Relaxed structures: P4N6O

Films of P4N6O with (010) faces were cut to different thicknesses. Each has the bulk's composition, and bare surfaces. The in-plane lattice was held at the bulk's, and all atoms relaxed.

P4N6O (Pnnm), relaxed in r2SCAN+D3(BJ)-ATM:
{"group": "Pnnm", "cell": {"a": 6.09, "b": 6.849, "c": 6.835}, "sites": [["N", "4g", 0.1029, 0.1365, 0], ["N", "8h", 0.1752, 0.8784, 0.2984], ["O", "2c", 0, 0.5, 0], ["P", "4e", 0, 0, 0.1857], ["P", "4g", 0.2061, 0.3596, 0]]}

The (010) surface of P4N6O (Pnnm), 3.4 Å film, relaxed in HSE06:
11
Lattice="6.8264 0 0 0 6.1237 0 0 0 14.9325" pbc="T T F"
N 0 5.499 6.408
N 2.028 1.089 6.739
N 4.798 1.089 6.739
P 3.413 1.592 6.991
P 1.054 0 7.466
P 5.772 0 7.466
O 3.413 3.062 7.466
P 3.413 4.532 7.941
N 2.028 5.035 8.193
N 4.798 5.035 8.193
N 0 0.624 8.525

The (010) surface of P4N6O (Pnnm), 3.4 Å film, relaxed in PBEsol:
11
Lattice="6.868 0 0 0 6.1242 0 0 0 14.9325" pbc="T T F"
N 0 5.503 6.39
N 2.031 1.084 6.707
N 4.837 1.084 6.707
P 3.434 1.573 7.005
P 1.062 0 7.466
P 5.806 0 7.466
O 3.434 3.062 7.466
P 3.434 4.551 7.928
N 2.031 5.04 8.225
N 4.837 5.04 8.225
N 0 0.621 8.542

The (010) surface of P4N6O (Pnnm), 3.4 Å film, relaxed in r2SCAN:
11
Lattice="6.8394 0 0 0 6.1145 0 0 0 14.9325" pbc="T T F"
N 0 5.488 6.402
N 2.027 1.086 6.726
N 4.812 1.086 6.726
P 3.42 1.582 6.997
P 1.055 0 7.466
P 5.785 0 7.466
O 3.42 3.057 7.466
P 3.42 4.533 7.936
N 2.027 5.029 8.207
N 4.812 5.029 8.207
N 0 0.626 8.531

The (010) surface of P4N6O (Pnnm), 3.4 Å film, relaxed in r2SCAN+D3(BJ)-ATM:
11
Lattice="6.8346 0 0 0 6.0905 0 0 0 14.9325" pbc="T T F"
N 0 5.448 6.411
N 2.027 1.075 6.71
N 4.808 1.075 6.71
P 3.417 1.573 6.986
P 1.054 0 7.466
P 5.78 0 7.466
O 3.417 3.045 7.466
P 3.417 4.518 7.946
N 2.027 5.015 8.222
N 4.808 5.015 8.222
N 0 0.642 8.521

The (010) surface of P4N6O (Pnnm), 6.9 Å film, relaxed in HSE06:
22
Lattice="6.8264 0 0 0 6.1237 0 0 0 18.3754" pbc="T T F"
N 0 5.55 6.485
N 2.02 1.152 6.881
N 4.806 1.152 6.881
P 3.413 1.72 7.035
O 3.413 3.246 7.132
P 1.161 6.043 7.472
P 5.665 6.043 7.472
N 2.034 5.022 8.263
N 4.793 5.022 8.263
P 3.413 4.35 8.378
N 0 0.504 8.571
N 3.413 3.566 9.804
P 0 1.288 9.997
N 1.38 1.96 10.113
N 5.447 1.96 10.113
P 2.252 2.982 10.904
P 4.575 2.982 10.904
O 0 0.184 11.243
P 0 4.782 11.34
N 1.393 4.214 11.494
N 5.434 4.214 11.494
N 3.413 2.488 11.891

The (010) surface of P4N6O (Pnnm), 6.9 Å film, relaxed in PBEsol:
22
Lattice="6.868 0 0 0 6.1242 0 0 0 18.3754" pbc="T T F"
N 0 5.555 6.47
N 2.02 1.165 6.885
N 4.848 1.165 6.885
P 3.434 1.723 7.05
O 3.434 3.269 7.075
P 1.167 6.04 7.473
P 5.701 6.04 7.473
N 2.038 5.011 8.274
N 4.83 5.011 8.274
P 3.434 4.346 8.364
N 0 0.482 8.588
N 3.434 3.545 9.787
P 0 1.284 10.012
N 1.396 1.949 10.101
N 5.472 1.949 10.101
P 2.267 2.978 10.902
P 4.601 2.978 10.902
O 0 0.207 11.301
P 0 4.785 11.325
N 1.414 4.227 11.49
N 5.454 4.227 11.49
N 3.434 2.493 11.906

The (010) surface of P4N6O (Pnnm), 6.9 Å film, relaxed in r2SCAN:
22
Lattice="6.8394 0 0 0 6.1145 0 0 0 18.3754" pbc="T T F"
N 0 5.539 6.482
N 2.019 1.155 6.881
N 4.821 1.155 6.881
P 3.42 1.718 7.047
O 3.42 3.251 7.114
P 1.163 6.031 7.473
P 5.676 6.031 7.473
N 2.034 5.012 8.273
N 4.806 5.012 8.273
P 3.42 4.345 8.378
N 0 0.497 8.576
N 3.42 3.554 9.8
P 0 1.288 9.997
N 1.386 1.954 10.103
N 5.453 1.954 10.103
P 2.256 2.974 10.903
P 4.583 2.974 10.903
O 0 0.194 11.262
P 0 4.775 11.328
N 1.401 4.212 11.495
N 5.439 4.212 11.495
N 3.42 2.481 11.893

The (010) surface of P4N6O (Pnnm), 6.9 Å film, relaxed in r2SCAN+D3(BJ)-ATM:
22
Lattice="6.8346 0 0 0 6.0905 0 0 0 18.3754" pbc="T T F"
N 0 5.503 6.485
N 2.018 1.148 6.872
N 4.817 1.148 6.872
P 3.417 1.71 7.048
O 3.417 3.243 7.121
P 1.162 6.005 7.472
P 5.673 6.005 7.472
N 2.031 4.997 8.287
N 4.804 4.997 8.287
P 3.417 4.333 8.388
N 0 0.501 8.567
N 3.417 3.546 9.808
P 0 1.287 9.987
N 1.387 1.951 10.089
N 5.448 1.951 10.089
P 2.255 2.96 10.904
P 4.579 2.96 10.904
O 0 0.197 11.254
P 0 4.756 11.328
N 1.4 4.193 11.503
N 5.435 4.193 11.503
N 3.417 2.458 11.891

The (010) surface of P4N6O (Pnnm), 10.3 Å film, relaxed in HSE06:
33
Lattice="6.8264 0 0 0 6.1237 0 0 0 21.8182" pbc="T T F"
N 0 5.452 6.489
N 2.04 1.08 6.778
N 4.787 1.08 6.778
P 3.413 1.663 7.022
O 3.413 3.166 7.298
P 1.159 6.024 7.441
P 5.667 6.024 7.441
N 2.036 5.041 8.302
N 4.791 5.041 8.302
N 0 0.617 8.448
P 3.413 4.366 8.45
N 3.413 3.627 9.93
P 0 1.245 9.954
N 1.376 1.971 10.111
N 5.45 1.971 10.111
O 0 0 10.909
P 2.137 3.062 10.909
P 4.69 3.062 10.909
N 1.376 4.152 11.707
N 5.45 4.152 11.707
N 3.413 2.496 11.888
P 0 4.879 11.864
P 3.413 1.758 13.368
N 0 5.507 13.37
N 2.036 1.083 13.516
N 4.791 1.083 13.516
P 1.159 0.1 14.378
P 5.667 0.1 14.378
O 3.413 2.958 14.521
P 3.413 4.461 14.796
N 2.04 5.043 15.04
N 4.787 5.043 15.04
N 0 0.672 15.329

The (010) surface of P4N6O (Pnnm), 10.3 Å film, relaxed in PBEsol:
33
Lattice="6.868 0 0 0 6.1242 0 0 0 21.8182" pbc="T T F"
N 0 5.44 6.465
N 2.046 1.078 6.743
N 4.822 1.078 6.743
P 3.434 1.656 7.019
O 3.434 3.18 7.263
P 1.165 6.021 7.424
P 5.703 6.021 7.424
N 2.04 5.045 8.313
N 4.828 5.045 8.313
N 0 0.625 8.431
P 3.434 4.374 8.446
P 0 1.252 9.943
N 3.434 3.634 9.93
N 1.391 1.975 10.085
N 5.477 1.975 10.085
O 0 0 10.909
P 2.149 3.062 10.909
P 4.719 3.062 10.909
N 1.391 4.149 11.734
N 5.477 4.149 11.734
N 3.434 2.49 11.889
P 0 4.872 11.875
P 3.434 1.75 13.372
N 0 5.499 13.387
N 2.04 1.079 13.505
N 4.828 1.079 13.505
P 1.165 0.103 14.394
P 5.703 0.103 14.394
O 3.434 2.944 14.555
P 3.434 4.469 14.799
N 2.046 5.047 15.075
N 4.822 5.047 15.075
N 0 0.684 15.353

The (010) surface of P4N6O (Pnnm), 10.3 Å film, relaxed in r2SCAN:
33
Lattice="6.8394 0 0 0 6.1145 0 0 0 21.8182" pbc="T T F"
N 0 5.438 6.486
N 2.041 1.08 6.768
N 4.798 1.08 6.768
P 3.42 1.661 7.03
O 3.42 3.172 7.286
P 1.161 6.015 7.438
P 5.678 6.015 7.438
N 2.035 5.039 8.316
N 4.805 5.039 8.316
N 0 0.623 8.444
P 3.42 4.368 8.456
P 0 1.246 9.949
N 3.42 3.627 9.932
N 1.382 1.97 10.1
N 5.457 1.97 10.1
O 0 0 10.909
P 2.139 3.057 10.909
P 4.7 3.057 10.909
N 1.382 4.145 11.719
N 5.457 4.145 11.719
N 3.42 2.488 11.887
P 0 4.868 11.869
P 3.42 1.746 13.362
N 0 5.492 13.375
N 2.035 1.076 13.503
N 4.805 1.076 13.503
P 1.161 0.1 14.38
P 5.678 0.1 14.38
O 3.42 2.942 14.532
P 3.42 4.454 14.788
N 2.041 5.034 15.05
N 4.798 5.034 15.05
N 0 0.677 15.332

The (010) surface of P4N6O (Pnnm), 10.3 Å film, relaxed in r2SCAN+D3(BJ)-ATM:
33
Lattice="6.8346 0 0 0 6.0905 0 0 0 21.8182" pbc="T T F"
N 0 5.408 6.493
N 2.039 1.078 6.767
N 4.795 1.078 6.767
P 3.417 1.657 7.033
O 3.417 3.168 7.289
P 1.159 5.992 7.442
P 5.675 5.992 7.442
N 2.032 5.026 8.33
N 4.803 5.026 8.33
N 0 0.627 8.442
P 3.417 4.357 8.464
P 0 1.243 9.948
N 3.417 3.617 9.936
N 1.383 1.963 10.094
N 5.452 1.963 10.094
O 0 0 10.909
P 2.139 3.045 10.909
P 4.696 3.045 10.909
N 1.383 4.127 11.724
N 5.452 4.127 11.724
N 3.417 2.474 11.882
P 0 4.847 11.87
P 3.417 1.733 13.354
N 0 5.464 13.376
N 2.032 1.065 13.488
N 4.803 1.065 13.488
P 1.159 0.099 14.376
P 5.675 0.099 14.376
O 3.417 2.922 14.529
P 3.417 4.433 14.785
N 2.039 5.013 15.051
N 4.795 5.013 15.051
N 0 0.683 15.326
